Relaxed structures: Pb2Ti4O9F2

In Pb2Ti4O9F2, a fraction x of the F atoms was replaced by Cl. Every composition used one cell of 17 atoms with 2 of these sites, and the atoms and the lattice relaxed.

Pb2Ti4O9F2 (C2/m), relaxed in AM05+U (VASP):
{"group": "C2/m", "cell": {"a": 14.834, "b": 3.86, "c": 10.348, "beta": 132.77}, "sites": [["F", "4i", 0.2126, 0.5, 0.0631], ["O", "2b", 0, 0.5, 0], ["O", "4i", 0.0623, 0.5, 0.6643], ["O", "4i", 0.1176, 0.5, 0.3485], ["O", "4i", 0.148, 0, 0.5706], ["O", "4i", 0.199, 0, 0.2436], ["Pb", "4i", 0.0832, 0, 0.8315], ["Ti", "4i", 0.1203, 0.5, 0.5393], ["Ti", "4i", 0.1617, 0.5, 0.2207]]}

Pb2Ti4O9F2 (C2/m), relaxed in LDA (SIESTA):
{"group": "C2/m", "cell": {"a": 14.559, "b": 3.787, "c": 10.077, "beta": 132.93}, "sites": [["F", "4i", 0.2138, 0.5, 0.0633], ["O", "2b", 0, 0.5, 0], ["O", "4i", 0.0612, 0.5, 0.6653], ["O", "4i", 0.1221, 0.5, 0.3547], ["O", "4i", 0.1472, 0, 0.5701], ["O", "4i", 0.197, 0, 0.2369], ["Pb", "4i", 0.0799, 0, 0.8439], ["Ti", "4i", 0.1206, 0.5, 0.5467], ["Ti", "4i", 0.1628, 0.5, 0.2252]]}

Pb2Ti4O9ClF (Cm), relaxed in PBEsol (GPAW):
{"group": "Cm", "cell": {"a": 15.585, "b": 3.767, "c": 10.658, "beta": 132.96}, "sites": [["Cl", "2a", 0.1462, 0.5, 0.3453], ["F", "2a", 0.3532, 0, 0.6278], ["O", "2a", 0.0269, 0, 0.8331], ["O", "2a", 0.0772, 0.5, 0.7355], ["O", "2a", 0.128, 0, 0.5701], ["O", "2a", 0.1885, 0.5, 0.0994], ["O", "2a", 0.2504, 0, 0.8975], ["O", "2a", 0.4277, 0.5, 0.4698], ["O", "2a", 0.4316, 0, 0.2894], ["O", "2a", 0.4328, 0.5, 0.1326], ["O", "2a", 0.4502, 0, 0.9472], ["Pb", "2a", 0.276, 0, 0.3135], ["Pb", "2a", 0.2933, 0.5, 0.6999], ["Ti", "2a", 0.0477, 0.5, 0.8976], ["Ti", "2a", 0.0837, 0, 0.7112], ["Ti", "2a", 0.4043, 0, 0.0696], ["Ti", "2a", 0.4821, 0.5, 0.3605]]}

Pb2Ti4O9ClF (Cm), relaxed in AM05+U (VASP):
{"group": "Cm", "cell": {"a": 15.714, "b": 3.825, "c": 10.855, "beta": 133.57}, "sites": [["Cl", "2a", 0.3533, 0, 0.052], ["F", "2a", 0.1464, 0.5, 0.9231], ["O", "2a", 0.0525, 0.5, 0.0475], ["O", "2a", 0.0645, 0, 0.2642], ["O", "2a", 0.0697, 0.5, 0.4272], ["O", "2a", 0.0751, 0, 0.6177], ["O", "2a", 0.2485, 0.5, 0.3978], ["O", "2a", 0.3096, 0, 0.7224], ["O", "2a", 0.3722, 0.5, 0.3164], ["O", "2a", 0.4237, 0, 0.5833], ["O", "2a", 0.4735, 0.5, 0.7798], ["Pb", "2a", 0.2042, 0, 0.1084], ["Pb", "2a", 0.2254, 0.5, 0.7606], ["Ti", "2a", 0.0213, 0, 0.4002], ["Ti", "2a", 0.0909, 0.5, 0.2557], ["Ti", "2a", 0.4156, 0.5, 0.5424], ["Ti", "2a", 0.4536, 0, 0.8013]]}

Pb2Ti4O9ClF (Cm), relaxed in LDA (SIESTA):
{"group": "Cm", "cell": {"a": 15.375, "b": 3.749, "c": 10.55, "beta": 132.95}, "sites": [["Cl", "2a", 0.1439, 0.5, 0.3439], ["F", "2a", 0.3554, 0, 0.6295], ["O", "2a", 0.0264, 0, 0.8326], ["O", "2a", 0.077, 0.5, 0.7336], ["O", "2a", 0.1292, 0, 0.5708], ["O", "2a", 0.1902, 0.5, 0.0985], ["O", "2a", 0.2499, 0, 0.8965], ["O", "2a", 0.4272, 0.5, 0.4691], ["O", "2a", 0.4321, 0, 0.29], ["O", "2a", 0.4324, 0.5, 0.1314], ["O", "2a", 0.4503, 0, 0.9472], ["Pb", "2a", 0.275, 0, 0.3146], ["Pb", "2a", 0.2939, 0.5, 0.7058], ["Ti", "2a", 0.0477, 0.5, 0.896], ["Ti", "2a", 0.0823, 0, 0.7097], ["Ti", "2a", 0.4048, 0, 0.071], ["Ti", "2a", 0.4824, 0.5, 0.3599]]}

Pb2Ti4O9Cl2 (C2/m), relaxed in PBEsol (GPAW):
{"group": "C2/m", "cell": {"a": 15.681, "b": 3.668, "c": 10.665, "beta": 126.59}, "sites": [["Cl", "4i", 0.135, 0.5, 0.3605], ["O", "2b", 0, 0.5, 0], ["O", "4i", 0.0574, 0, 0.8601], ["O", "4i", 0.0771, 0.5, 0.719], ["O", "4i", 0.0954, 0, 0.5578], ["O", "4i", 0.2085, 0.5, 0.1019], ["Pb", "4i", 0.2403, 0.5, 0.7137], ["Ti", "4i", 0.0218, 0, 0.6515], ["Ti", "4i", 0.0785, 0.5, 0.926]]}

Pb2Ti4O9Cl2 (C2/m), relaxed in LDA (SIESTA):
{"group": "C2/m", "cell": {"a": 15.242, "b": 3.643, "c": 10.592, "beta": 126.39}, "sites": [["Cl", "4i", 0.1357, 0.5, 0.3653], ["O", "2b", 0, 0.5, 0], ["O", "4i", 0.0551, 0, 0.8579], ["O", "4i", 0.0772, 0.5, 0.7184], ["O", "4i", 0.0978, 0, 0.561], ["O", "4i", 0.2124, 0.5, 0.0976], ["Pb", "4i", 0.2438, 0.5, 0.7198], ["Ti", "4i", 0.0191, 0, 0.6498], ["Ti", "4i", 0.0794, 0.5, 0.9236]]}
